Relaxed structures: Al4Hf2ZrC6

One point defect at a time was put into Al4Hf2ZrC6: Zr vacancy; Zr-on-Hf antisite; H interstitial. The perfect cell has 52 atoms. Its lattice was held, and the atoms relaxed.

A neutral Zr vacancy in Al4Hf2ZrC6 (R-3m), 52-atom cell, relaxed in r2SCAN:
{"group": "R-3m", "cell": {"a": 6.642, "c": 48.995}, "sites": [["Al", "6c", 0, 0, 0.148], ["Al", "6c", 0, 0, 0.2322], ["Al", "18h", 0.0003, 0.5002, 0.1477], ["Al", "18h", 0.0019, 0.5009, 0.7681], ["C", "6c", 0, 0, 0.0825], ["C", "6c", 0, 0, 0.1924], ["C", "6c", 0, 0, 0.3059], ["C", "18h", 0.0005, 0.5003, 0.8078], ["C", "18h", 0.001, 0.5005, 0.9166], ["C", "18h", 0.0135, 0.5067, 0.3038], ["Hf", "6c", 0, 0, 0.3888], ["Hf", "18h", 0.0061, 0.5031, 0.6129], ["Zr", "9e", 0, 0.5, 0]]}

A neutral Zr vacancy in Al4Hf2ZrC6 (R-3m), 52-atom cell, relaxed in PBEsol:
{"group": "R-3m", "cell": {"a": 6.618, "c": 48.769}, "sites": [["Al", "6c", 0, 0, 0.1478], ["Al", "6c", 0, 0, 0.2327], ["Al", "18h", 0.0003, 0.5002, 0.1474], ["Al", "18h", 0.0025, 0.5012, 0.7676], ["C", "6c", 0, 0, 0.0822], ["C", "6c", 0, 0, 0.1926], ["C", "6c", 0, 0, 0.3059], ["C", "18h", 0.0005, 0.5003, 0.9171], ["C", "18h", 0.0005, 0.5003, 0.8076], ["C", "18h", 0.0126, 0.5063, 0.3042], ["Hf", "6c", 0, 0, 0.3885], ["Hf", "18h", 0.0052, 0.5026, 0.6132], ["Zr", "9e", 0, 0.5, 0]]}

A neutral Zr-on-Hf antisite in Al4Hf2ZrC6 (R-3m), 52-atom cell, relaxed in r2SCAN:
{"group": "R3m", "cell": {"a": 6.642, "c": 48.995}, "sites": [["Al", "3a", 0, 0, 0.148], ["Al", "3a", 0, 0, 0.2317], ["Al", "3a", 0, 0, 0.7684], ["Al", "3a", 0, 0, 0.8521], ["Al", "9b", 0, 0.5, 0.2317], ["Al", "9b", 0, 0.5, 0.1479], ["Al", "9b", 0.0004, 0.5002, 0.7683], ["Al", "9b", 0.1667, 0.3334, 0.1855], ["C", "3a", 0, 0, 0.0831], ["C", "3a", 0, 0, 0.1922], ["C", "3a", 0, 0, 0.3052], ["C", "3a", 0, 0, 0.6948], ["C", "3a", 0, 0, 0.8079], ["C", "3a", 0, 0, 0.9169], ["C", "9b", 0, 0.5, 0.1922], ["C", "9b", 0, 0.5, 0.9169], ["C", "9b", 0, 0.5, 0.8078], ["C", "9b", 0.0002, 0.5001, 0.3051], ["C", "9b", 0.0018, 0.5009, 0.6946], ["C", "9b", 0.1676, 0.3352, 0.4166], ["Hf", "3a", 0, 0, 0.6117], ["Hf", "9b", 0.0001, 0.5, 0.3883], ["Hf", "9b", 0.1667, 0.3333, 0.945], ["Zr", "3a", 0, 0, 0.3883], ["Zr", "3a", 0, 0, 0.9999], ["Zr", "9b", 0.1668, 0.3335, 0.3333]]}

A neutral Zr-on-Hf antisite in Al4Hf2ZrC6 (R-3m), 52-atom cell, relaxed in PBEsol:
{"group": "R3m", "cell": {"a": 6.618, "c": 48.769}, "sites": [["Al", "3a", 0, 0, 0.2678], ["Al", "3a", 0, 0, 0.3523], ["Al", "3a", 0, 0, 0.6477], ["Al", "3a", 0, 0, 0.732], ["Al", "9b", 0, 0.5, 0.6476], ["Al", "9b", 0.1667, 0.3334, 0.6011], ["Al", "9b", 0.1667, 0.3334, 0.6856], ["Al", "9b", 0.1668, 0.3336, 0.0655], ["C", "3a", 0, 0, 0.1946], ["C", "3a", 0, 0, 0.3076], ["C", "3a", 0, 0, 0.4173], ["C", "3a", 0, 0, 0.5827], ["C", "3a", 0, 0, 0.6922], ["C", "3a", 0, 0, 0.8054], ["C", "9b", 0.0017, 0.5009, 0.4172], ["C", "9b", 0.1667, 0.3334, 0.916], ["C", "9b", 0.1667, 0.3334, 0.6409], ["C", "9b", 0.1667, 0.3334, 0.0257], ["C", "9b", 0.1667, 0.3335, 0.528], ["C", "9b", 0.1675, 0.3349, 0.1389], ["Hf", "3a", 0, 0, 0.8879], ["Hf", "9b", 0, 0.5, 0.888], ["Hf", "9b", 0.1667, 0.3334, 0.4454], ["Zr", "3a", 0, 0, 0.112], ["Zr", "3a", 0, 0, 0.5001], ["Zr", "9b", 0.0002, 0.5001, 0.5001]]}

A neutral H interstitial in Al4Hf2ZrC6 (R-3m), 52-atom cell, relaxed in r2SCAN:
53
Lattice="-6.6423 0 0 3.3212 -5.7524 0 0 3.8349 16.3318" pbc="T T T"
C -1.641 -4.791 1.375
C 1.68 -4.792 1.375
C -3.302 -1.915 1.373
C 0.019 -1.916 1.375
Hf -3.302 -3.843 2.67
Hf 0.023 -3.835 2.681
Hf -4.964 -0.956 2.679
Hf -1.632 -0.951 2.67
C -1.631 -2.88 4.077
C 1.686 -2.877 4.074
C -3.297 -0.002 4.074
C 0.024 -0.001 4.074
Al -3.268 -1.935 4.886
Al 0.019 -1.92 4.975
Al -4.959 0.963 4.975
Al -1.634 0.957 4.972
H -4.34 -1.316 6.62
C -3.404 -1.856 6.874
C -0.004 -1.918 6.925
C -1.616 0.946 6.914
C -4.971 0.982 6.925
Al 1.603 -2.959 7.336
Al -1.682 -2.851 7.273
Al 0.019 0.002 7.272
Al -3.267 0.111 7.336
Al -0.013 -1.904 9.119
Al -4.989 0.983 9.119
Al -3.35 -1.888 9.205
Al -1.621 0.949 9.184
C 1.648 -2.876 9.426
C -1.688 -2.847 9.399
C -3.316 0.031 9.426
C 0.025 -0.001 9.438
Al -1.659 -2.864 11.357
Al 1.654 -2.87 11.372
Al -3.319 0.023 11.372
Al 0.021 0.001 11.373
C -3.317 -1.906 12.234
C 0.004 -1.913 12.249
C -4.972 0.973 12.249
C -1.65 0.966 12.246
Hf -1.649 -0.951 13.644
Hf 1.672 -0.952 13.649
Hf -3.313 1.926 13.649
Hf 0.01 1.924 13.644
C -3.309 0.005 14.945
C 0.013 0.006 14.943
C -4.97 2.883 14.946
C -1.647 2.883 14.945
Zr -3.304 -1.914 16.322
Zr 0.015 -1.914 16.328
Zr -4.966 0.964 16.328
Zr -1.645 0.963 16.328

A neutral H interstitial in Al4Hf2ZrC6 (R-3m), 52-atom cell, relaxed in PBEsol:
53
Lattice="-6.6175 0 0 3.3088 -5.7309 0 0 3.8206 16.2563" pbc="T T T"
C -1.634 -4.774 1.358
C 1.675 -4.774 1.358
C -3.288 -1.909 1.357
C 0.02 -1.909 1.358
Hf -3.288 -3.829 2.643
Hf -1.625 -0.949 2.643
Hf 0.024 -3.821 2.652
Hf -4.944 -0.953 2.651
C -1.623 -2.87 4.035
C 1.68 -2.867 4.032
C -3.283 -0.002 4.032
C 0.026 -0.002 4.033
Al -3.257 -1.927 4.845
Al 0.022 -1.914 4.931
Al -4.937 0.958 4.931
Al -1.626 0.952 4.926
H -4.358 -1.291 6.573
C -3.405 -1.841 6.833
C -0.005 -1.914 6.884
C -1.602 0.938 6.87
C -4.95 0.981 6.884
Al -1.688 -2.833 7.225
Al 0.025 -0.001 7.229
Al 1.597 -2.952 7.295
Al -3.251 0.113 7.295
Al -0.015 -1.9 9.089
Al -4.968 0.983 9.089
Al -3.343 -1.877 9.175
Al -1.61 0.943 9.16
C 1.639 -2.869 9.392
C -1.686 -2.834 9.363
C -3.302 0.035 9.392
C 0.03 -0.004 9.404
Al -1.652 -2.854 11.325
Al 1.648 -2.86 11.342
Al -3.305 0.023 11.342
Al 0.023 0 11.343
C -3.304 -1.9 12.199
C 0.004 -1.907 12.215
C -4.952 0.97 12.215
C -1.642 0.961 12.211
Hf -1.642 -0.948 13.597
Hf 1.666 -0.949 13.602
Hf -3.299 1.918 13.602
Hf 0.012 1.916 13.597
C -3.295 0.004 14.886
C 0.014 0.005 14.885
C -4.95 2.871 14.887
C -1.64 2.872 14.886
Zr -3.291 -1.908 16.248
Zr 0.017 -1.907 16.252
Zr -4.946 0.959 16.252
Zr -1.637 0.959 16.252
